Relaxed structures: Cu2O

In strained Cu2O, one O atom in 8 was replaced by N, F or P. All runs used one cell of 24 atoms, in which the atoms and the lattice normal to the strained plane relaxed.

Cu2O (P42/nnm), under +0.8% of biaxial strain in the (001) plane, relaxed in PBEsol (VASP):
{"group": "P4_2/nnm", "origin": 2, "cell": {"a": 4.283, "c": 4.142}, "sites": [["Cu", "4f", 0, 0, 0], ["O", "2b", 0.25, 0.75, 0.75]]}

N substituting for O in Cu2O (P42/nnm), under +0.8% of biaxial strain in the (001) plane, 1 in 8, relaxed in PBEsol (VASP):
{"group": "I-42m", "cell": {"a": 8.565, "c": 8.249}, "sites": [["Cu", "8i", 0.1224, 0.1224, 0.1225], ["Cu", "8i", 0.1247, 0.1247, 0.6265], ["Cu", "16j", 0.1251, 0.3743, 0.8751], ["N", "2a", 0, 0, 0], ["O", "2b", 0, 0, 0.5], ["O", "4c", 0, 0.5, 0], ["O", "8i", 0.2488, 0.2488, 0.2488]]}

F substituting for O in Cu2O (P42/nnm), under +0.8% of biaxial strain in the (001) plane, 1 in 8, relaxed in PBEsol (VASP):
{"group": "I-42m", "cell": {"a": 8.565, "c": 8.506}, "sites": [["Cu", "8i", 0.1147, 0.1147, 0.6399], ["Cu", "8i", 0.135, 0.135, 0.1344], ["Cu", "16j", 0.1145, 0.3602, 0.8854], ["F", "2a", 0, 0, 0], ["O", "2b", 0, 0, 0.5], ["O", "4c", 0, 0.5, 0], ["O", "8i", 0.2394, 0.2394, 0.7606]]}

P substituting for O in Cu2O (P42/nnm), under +0.8% of biaxial strain in the (001) plane, 1 in 8, relaxed in PBEsol (VASP):
{"group": "I-42m", "cell": {"a": 8.565, "c": 8.744}, "sites": [["Cu", "8i", 0.1151, 0.1151, 0.136], ["Cu", "8i", 0.1425, 0.1425, 0.6423], ["Cu", "16j", 0.1134, 0.3603, 0.3866], ["O", "2a", 0, 0, 0], ["O", "4c", 0, 0.5, 0], ["O", "8i", 0.2328, 0.2328, 0.2665], ["P", "2b", 0, 0, 0.5]]}
